Relaxed structures: PtNi3Al4

Films of PtNi3Al4 with (100) faces were cut to different thicknesses. Each has the bulk's composition, and bare surfaces. The in-plane lattice was held at the bulk's, and all atoms relaxed.

The (100) surface of PtNi3Al4 (Cmmm), 5.8 Å film, relaxed in PBEsol (VASP):
16
Lattice="11.5662 0 0 0 2.9448 0 0 0 18.6652" pbc="T T F"
Al 1.512 1.472 6.656
Al 10.054 1.472 6.656
Ni 0 0 7.813
Pt 5.783 0 7.831
Ni 2.83 0 7.979
Ni 8.736 0 7.979
Al 4.335 1.472 9.243
Al 7.231 1.472 9.243
Al 1.448 1.472 9.422
Al 10.118 1.472 9.422
Ni 2.953 0 10.686
Ni 8.613 0 10.686
Pt 0 0 10.834
Ni 5.783 0 10.852
Al 4.271 1.472 12.009
Al 7.295 1.472 12.009

The (100) surface of PtNi3Al4 (Cmmm), 8.7 Å film, relaxed in PBEsol (VASP):
24
Lattice="11.5662 0 0 0 2.9448 0 0 0 21.5762" pbc="T T F"
Al 1.523 1.472 6.608
Al 10.043 1.472 6.608
Ni 0 0 7.857
Ni 2.918 0 7.911
Pt 5.783 0 7.91
Ni 8.648 0 7.911
Al 1.543 1.472 9.304
Al 4.334 1.472 9.329
Al 7.232 1.472 9.329
Al 10.023 1.472 9.304
Pt 0 0 10.788
Ni 2.932 0 10.788
Ni 5.783 0 10.788
Ni 8.635 0 10.788
Al 4.334 1.472 12.247
Al 7.232 1.472 12.247
Al 1.543 1.472 12.272
Al 10.023 1.472 12.272
Ni 0 0 13.719
Ni 2.918 0 13.665
Pt 5.783 0 13.666
Ni 8.648 0 13.665
Al 1.523 1.472 14.968
Al 10.043 1.472 14.968

The (100) surface of PtNi3Al4 (Cmmm), 11.6 Å film, relaxed in PBEsol (VASP):
32
Lattice="11.5662 0 0 0 2.9448 0 0 0 24.4872" pbc="T T F"
Al 1.523 1.472 6.573
Al 10.044 1.472 6.573
Ni 0 0 7.839
Ni 2.899 0 7.904
Pt 5.783 0 7.935
Ni 8.667 0 7.904
Al 1.509 1.472 9.277
Al 4.312 1.472 9.325
Al 7.254 1.472 9.325
Al 10.057 1.472 9.277
Pt 0 0 10.803
Ni 2.848 0 10.776
Ni 5.783 0 10.835
Ni 8.719 0 10.776
Al 4.274 1.472 12.152
Al 7.293 1.472 12.152
Al 1.509 1.472 12.336
Al 10.057 1.472 12.336
Ni 0 0 13.652
Ni 2.935 0 13.712
Pt 5.783 0 13.684
Ni 8.631 0 13.712
Al 1.471 1.472 15.163
Al 4.274 1.472 15.21
Al 7.292 1.472 15.21
Al 10.095 1.472 15.163
Pt 0 0 16.552
Ni 2.884 0 16.583
Ni 5.783 0 16.648
Ni 8.682 0 16.583
Al 4.26 1.472 17.914
Al 7.306 1.472 17.914

The (100) surface of PtNi3Al4 (Cmmm), 14.6 Å film, relaxed in PBEsol (VASP):
40
Lattice="11.5662 0 0 0 2.9448 0 0 0 27.3982" pbc="T T F"
Al 1.516 1.472 6.576
Al 10.05 1.472 6.576
Ni 0 0 7.835
Ni 2.888 0 7.908
Pt 5.783 0 7.921
Ni 8.678 0 7.908
Al 1.502 1.472 9.284
Al 4.315 1.472 9.309
Al 7.251 1.472 9.309
Al 10.064 1.472 9.284
Pt 0 0 10.835
Ni 2.865 0 10.768
Ni 5.783 0 10.833
Ni 8.701 0 10.768
Al 4.294 1.472 12.141
Al 7.272 1.472 12.141
Al 1.527 1.472 12.322
Al 10.039 1.472 12.322
Ni 0 0 13.699
Ni 2.983 0 13.699
Pt 5.783 0 13.699
Ni 8.584 0 13.699
Al 1.527 1.472 15.076
Al 10.039 1.472 15.076
Al 4.294 1.472 15.257
Al 7.272 1.472 15.257
Pt 0 0 16.563
Ni 2.865 0 16.63
Ni 5.783 0 16.565
Ni 8.701 0 16.63
Al 1.502 1.472 18.114
Al 4.315 1.472 18.089
Al 7.251 1.472 18.089
Al 10.064 1.472 18.114
Ni 2.888 0 19.49
Pt 5.783 0 19.478
Ni 8.678 0 19.49
Ni 0 0 19.563
Al 1.516 1.472 20.822
Al 10.05 1.472 20.822
